Relaxed structures from a DFT study of Y on In's site in InAs (F-43m); neutral

They can include metastable forms, forms that only their symmetry keeps from distorting, and reference structures, such as a clean host or a free molecule. Many lattices were held, and may come from another functional.

A supercell with the defect (32 As, 31 In and 1 Y atoms), relaxed in r2SCAN:
64
Lattice="0 12.2627 0 -12.2627 0 0 0 0 12.2627" pbc="T T T"
In -9.172 3.087 0.012
In -6.132 6.127 0
In -0.001 6.127 0
In -3.092 9.167 0.011
In -6.132 12.258 0
Y 0 12.259 0
As -4.595 1.526 1.531
As -7.648 4.609 1.542
As -1.532 4.59 1.531
As -4.614 7.644 1.541
As -10.731 7.662 1.532
As -7.669 10.726 1.532
As -10.669 1.589 1.594
As -1.593 10.664 1.592
In -9.172 0.008 3.092
In -12.251 3.087 3.091
In -6.124 3.059 3.064
In -9.199 6.132 3.064
In -3.064 6.121 3.064
In -6.138 9.193 3.064
In -0.011 9.167 3.091
In -3.09 12.246 3.089
As -7.649 1.537 4.614
As -1.532 1.527 4.594
As -10.721 4.609 4.614
As -4.599 4.594 4.598
As -1.542 7.645 4.613
As -7.665 7.659 4.598
As -10.731 10.726 4.594
As -4.614 10.716 4.612
In -9.199 3.059 6.138
In -3.064 3.059 6.125
In -6.132 6.126 6.131
In -0.001 6.127 6.131
In -9.199 9.193 6.125
In -3.065 9.194 6.137
In -6.132 12.257 6.131
In -0.001 12.258 6.131
As -4.615 1.537 7.648
As -1.543 4.609 7.649
As -10.722 7.644 7.649
As -7.651 10.716 7.649
As -10.732 1.527 7.668
As -7.665 4.594 7.664
As -4.6 7.659 7.663
As -1.533 10.726 7.667
In -3.092 0.008 9.171
In -6.139 3.059 9.198
In -0.013 3.087 9.172
In -9.199 6.12 9.199
In -3.066 6.133 9.198
In -12.253 9.166 9.171
In -6.126 9.194 9.198
In -9.174 12.246 9.173
As -7.669 1.527 10.731
As -1.594 1.589 10.669
As -10.732 4.59 10.731
As -4.615 4.609 10.72
As -7.65 7.644 10.721
As -1.533 7.663 10.731
As -10.671 10.663 10.67
As -4.596 10.727 10.73
In -3.091 3.087 12.25
In -9.172 9.166 12.251

A supercell with the defect (108 As, 107 In and 1 Y atoms), relaxed in r2SCAN:
216
Lattice="0 18.3941 0 -18.3941 0 0 0 0 18.3941" pbc="T T T"
In -12.266 0 0
In -6.128 0 0
Y 0 0 0
In -15.299 3.095 0.012
In -9.197 3.067 0
In -6.145 6.146 0.002
In 0 6.129 0
In -15.327 9.197 0
In -9.197 9.197 0
In -3.067 9.197 0
In -12.249 12.249 0.002
In 0 12.266 0
In -9.197 15.327 0
In -3.095 15.3 0.012
As -10.73 1.532 1.532
As -4.595 1.533 1.533
As -13.772 4.622 1.539
As -7.665 4.599 1.535
As -1.533 4.595 1.533
As -16.862 7.665 1.532
As -10.724 7.67 1.538
As -4.599 7.665 1.535
As -13.795 10.729 1.535
As -7.671 10.724 1.538
As -1.532 10.729 1.532
As -16.861 13.799 1.533
As -10.729 13.795 1.535
As -4.622 13.772 1.539
As -13.799 16.861 1.533
As -7.665 16.862 1.532
As -16.798 1.596 1.596
As -1.596 16.798 1.596
In -15.299 0.013 3.095
In -9.197 0 3.067
In -18.382 3.095 3.095
In -12.256 3.067 3.067
In -6.13 3.065 3.064
In -15.327 6.138 3.067
In -9.195 6.132 3.068
In -3.064 6.13 3.064
In -12.262 9.199 3.068
In -6.131 9.196 3.068
In 0 9.197 3.067
In -15.33 12.264 3.064
In -9.199 12.263 3.068
In -3.067 12.257 3.067
In -12.264 15.33 3.064
In -6.137 15.328 3.067
In -0.012 15.3 3.095
In -3.095 18.382 3.095
As -13.772 1.539 4.623
As -7.665 1.534 4.599
As -1.533 1.533 4.595
As -16.855 4.622 4.623
As -10.728 4.601 4.601
As -4.598 4.598 4.598
As -13.793 7.666 4.601
As -7.664 7.664 4.601
As -1.535 7.665 4.599
As -16.86 10.729 4.599
As -10.73 10.73 4.601
As -4.601 10.728 4.601
As -13.796 13.796 4.598
As -7.666 13.793 4.601
As -1.539 13.772 4.623
As -16.861 16.861 4.595
As -10.729 16.86 4.599
As -4.622 16.855 4.623
In -6.145 0.003 6.145
In 0 0 6.128
In -15.327 3.067 6.137
In -9.195 3.069 6.131
In -3.064 3.065 6.13
In -12.261 6.133 6.132
In -6.13 6.131 6.13
In -0.002 6.146 6.145
In -15.326 9.199 6.131
In -9.197 9.197 6.132
In -3.068 9.196 6.131
In -18.392 12.249 6.145
In -12.263 12.264 6.13
In -6.133 12.262 6.132
In -15.33 15.33 6.13
In -9.199 15.326 6.131
In -3.067 15.328 6.137
In -12.249 18.392 6.145
As -16.862 1.532 7.665
As -10.724 1.538 7.671
As -4.599 1.534 7.665
As -13.793 4.601 7.666
As -7.664 4.601 7.664
As -1.535 4.599 7.665
As -16.857 7.67 7.671
As -10.729 7.665 7.665
As -4.601 7.664 7.664
As -13.794 10.73 7.664
As -7.665 10.729 7.665
As -1.538 10.724 7.671
As -16.86 13.795 7.665
As -10.73 13.793 7.664
As -4.601 13.793 7.666
As -13.795 16.86 7.665
As -7.671 16.856 7.671
As -1.532 16.862 7.665
In -15.327 0 9.197
In -9.197 0 9.197
In -3.067 0 9.197
In -12.262 3.069 9.198
In -6.131 3.069 9.195
In 0 3.067 9.197
In -15.326 6.132 9.198
In -9.197 6.132 9.197
In -3.068 6.132 9.195
In -12.262 9.197 9.197
In -6.132 9.197 9.197
In 0 9.197 9.197
In -15.326 12.263 9.195
In -9.197 12.262 9.197
In -3.068 12.263 9.198
In -12.262 15.326 9.195
In -6.131 15.326 9.198
In 0 15.327 9.197
As -13.795 1.534 10.729
As -7.671 1.538 10.724
As -1.532 1.532 10.73
As -16.86 4.599 10.729
As -10.73 4.601 10.73
As -4.601 4.601 10.728
As -13.794 7.664 10.73
As -7.665 7.665 10.729
As -1.538 7.67 10.724
As -16.857 10.724 10.724
As -10.729 10.729 10.729
As -4.601 10.73 10.73
As -13.793 13.793 10.728
As -7.664 13.793 10.73
As -1.535 13.795 10.729
As -16.862 16.862 10.73
As -10.724 16.856 10.724
As -4.599 16.86 10.729
In -12.249 0.003 12.249
In -18.392 6.146 12.249
In -0.002 12.249 12.249
In -6.145 18.392 12.249
In 0 0 12.265
In -15.33 3.065 12.264
In -9.199 3.069 12.262
In -3.067 3.067 12.256
In -12.263 6.131 12.263
In -6.133 6.133 12.261
In -15.326 9.196 12.262
In -9.197 9.197 12.262
In -3.068 9.199 12.262
In -12.261 12.262 12.261
In -6.13 12.264 12.263
In -15.327 15.328 12.256
In -9.195 15.326 12.262
In -3.064 15.33 12.264
As -16.861 1.533 13.799
As -10.729 1.534 13.795
As -4.622 1.539 13.772
As -13.796 4.598 13.796
As -7.666 4.601 13.793
As -1.539 4.622 13.772
As -16.86 7.665 13.795
As -10.73 7.664 13.794
As -4.601 7.666 13.793
As -13.793 10.728 13.793
As -7.664 10.73 13.794
As -1.535 10.729 13.795
As -16.855 13.772 13.772
As -10.728 13.793 13.793
As -4.598 13.796 13.796
As -13.772 16.855 13.772
As -7.665 16.86 13.795
As -1.533 16.861 13.799
In -9.197 0 15.327
In -3.095 0.013 15.299
In -12.264 3.065 15.329
In -6.137 3.067 15.327
In -0.012 3.095 15.299
In -15.33 6.13 15.329
In -9.199 6.132 15.325
In -3.067 6.138 15.327
In -12.262 9.196 15.325
In -6.131 9.199 15.325
In 0 9.197 15.327
In -15.327 12.257 15.327
In -9.195 12.263 15.325
In -3.064 12.264 15.329
In -18.382 15.3 15.299
In -12.256 15.328 15.327
In -6.13 15.33 15.329
In -15.299 18.382 15.299
As -1.596 1.596 16.798
As -16.798 16.798 16.798
As -13.799 1.533 16.861
As -7.665 1.532 16.862
As -16.861 4.595 16.861
As -10.729 4.599 16.86
As -4.622 4.622 16.855
As -13.795 7.665 16.86
As -7.671 7.67 16.857
As -1.532 7.665 16.862
As -16.862 10.729 16.862
As -10.724 10.724 16.857
As -4.599 10.729 16.86
As -13.772 13.772 16.855
As -7.665 13.795 16.86
As -1.533 13.799 16.861
As -10.73 16.862 16.862
As -4.595 16.861 16.861
In -3.095 3.095 18.382
In -12.249 6.146 18.392
In -6.145 12.249 18.392
In -15.299 15.3 18.382

A supercell with the defect (32 As, 31 In and 1 Y atoms), relaxed in HSE06 with r2SCAN's correction to the forces for the k-mesh:
64
Lattice="0 12.2189 0 -12.2189 0 0 0 0 12.2189" pbc="T T T"
In -6.111 -0.001 0.001
Y -0.001 -0.001 0.001
In -9.139 3.081 0.012
In -6.11 6.109 0
In -0.001 6.108 0.001
In -3.083 9.138 0.011
As -4.578 1.526 1.525
As -7.62 4.598 1.535
As -1.526 4.578 1.526
As -10.692 7.64 1.526
As -4.596 7.622 1.535
As -7.64 10.693 1.526
As -10.626 1.593 1.591
As -1.591 10.626 1.592
In -9.139 0.011 3.082
In -12.208 3.08 3.082
In -6.103 3.053 3.054
In -9.165 6.114 3.054
In -3.053 6.103 3.054
In -0.011 9.137 3.082
In -6.116 9.164 3.054
In -3.08 12.207 3.081
As -7.62 1.537 4.597
As -1.525 1.527 4.578
As -10.682 4.598 4.597
As -4.581 4.583 4.582
As -7.636 7.637 4.582
As -1.535 7.622 4.596
As -10.692 10.694 4.578
As -4.596 10.684 4.596
In -6.11 -0.001 6.11
In -0.001 -0.001 6.111
In -9.166 3.053 6.116
In -3.053 3.053 6.104
In -6.11 6.109 6.11
In 0 6.109 6.11
In -9.166 9.165 6.104
In -3.054 9.164 6.116
As -10.693 1.527 7.64
As -4.597 1.537 7.62
As -7.636 4.583 7.636
As -1.535 4.598 7.621
As -10.682 7.623 7.621
As -4.582 7.637 7.636
As -7.622 10.685 7.622
As -1.526 10.693 7.64
In -3.082 0.012 9.138
In -0.012 3.081 9.139
In -12.209 9.137 9.139
In -9.14 12.208 9.14
In -6.116 3.053 9.166
In -9.166 6.103 9.166
In -3.055 6.115 9.166
In -6.104 9.165 9.166
As -1.591 1.593 10.626
As -10.627 10.627 10.627
As -7.64 1.527 10.692
As -10.692 4.579 10.692
As -4.597 4.598 10.682
As -7.621 7.623 10.682
As -1.526 7.641 10.692
As -4.578 10.694 10.691
In -3.082 3.079 12.208
In -9.14 9.137 12.209

A supercell with the defect (32 As, 31 In and 1 Y atoms), relaxed in PBEsol with r2SCAN's correction to the forces for the k-mesh:
64
Lattice="0 12.2452 0 -12.2452 0 0 0 0 12.2452" pbc="T T T"
In -6.123 -0.001 0.001
Y -0.001 -0.001 0.001
In -9.161 3.084 0.012
In -6.123 6.122 0.001
In -0.001 6.122 0.001
In -3.085 9.16 0.012
As -4.587 1.53 1.528
As -7.638 4.607 1.539
As -1.528 4.588 1.528
As -4.606 7.639 1.539
As -10.716 7.658 1.528
As -7.657 10.717 1.528
As -10.66 1.585 1.584
As -1.584 10.661 1.584
In -9.161 0.011 3.085
In -12.234 3.084 3.085
In -6.117 3.059 3.06
In -9.187 6.129 3.06
In -3.06 6.116 3.06
In -6.13 9.186 3.06
In -0.012 9.16 3.085
In -3.085 12.233 3.085
As -7.638 1.54 4.606
As -1.528 1.53 4.587
As -10.705 4.607 4.606
As -4.592 4.593 4.592
As -1.539 7.639 4.606
As -7.653 7.654 4.592
As -10.716 10.717 4.587
As -4.606 10.706 4.606
In -6.123 -0.001 6.123
In -0.001 -0.001 6.123
In -9.187 3.059 6.13
In -3.06 3.059 6.117
In -6.123 6.122 6.123
In -0.001 6.122 6.123
In -9.187 9.186 6.117
In -3.06 9.186 6.13
As -4.606 1.54 7.638
As -1.539 4.607 7.638
As -10.705 7.639 7.638
As -7.638 10.706 7.638
As -10.716 1.53 7.657
As -7.653 4.593 7.653
As -4.592 7.654 7.653
As -1.528 10.717 7.657
In -3.085 0.011 9.161
In -6.13 3.059 9.187
In -0.012 3.084 9.161
In -9.187 6.116 9.187
In -3.06 6.129 9.187
In -12.234 9.16 9.161
In -6.117 9.186 9.187
In -9.161 12.233 9.161
As -7.657 1.53 10.716
As -1.584 1.585 10.66
As -10.716 4.588 10.716
As -4.606 4.607 10.705
As -7.638 7.639 10.705
As -1.528 7.658 10.716
As -10.66 10.661 10.66
As -4.587 10.717 10.716
In -3.085 3.084 12.234
In -9.161 9.16 12.234
